Relaxed structures: Y2InGaO6

Hydrostatic pressure was applied to Y2InGaO6. The atoms and the lattice relaxed at each pressure.

Y2InGaO6 (P-6m2), at 1.5 GPa, relaxed in PBE (ABINIT):
{"group": "P-6m2", "cell": {"a": 3.617, "c": 11.929}, "sites": [["Ga", "1f", "2/3", "1/3", 0.5], ["In", "1c", "1/3", "2/3", 0], ["O", "1a", 0, 0, 0], ["O", "1b", 0, 0, 0.5], ["O", "2h", "1/3", "2/3", 0.1797], ["O", "2i", "2/3", "1/3", 0.3429], ["Y", "2g", 0, 0, 0.2633]]}

Y2InGaO6 (P-6m2), at 3 GPa, relaxed in PBE (ABINIT):
{"group": "P-6m2", "cell": {"a": 3.607, "c": 11.888}, "sites": [["Ga", "1f", "2/3", "1/3", 0.5], ["In", "1c", "1/3", "2/3", 0], ["O", "1a", 0, 0, 0], ["O", "1b", 0, 0, 0.5], ["O", "2h", "1/3", "2/3", 0.1796], ["O", "2i", "2/3", "1/3", 0.3427], ["Y", "2g", 0, 0, 0.2631]]}

Y2InGaO6 (P-6m2), at 6 GPa, relaxed in PBE (ABINIT):
{"group": "P-6m2", "cell": {"a": 3.586, "c": 11.81}, "sites": [["Ga", "1f", "2/3", "1/3", 0.5], ["In", "1c", "1/3", "2/3", 0], ["O", "1a", 0, 0, 0], ["O", "1b", 0, 0, 0.5], ["O", "2h", "1/3", "2/3", 0.1795], ["O", "2i", "2/3", "1/3", 0.3424], ["Y", "2g", 0, 0, 0.2629]]}
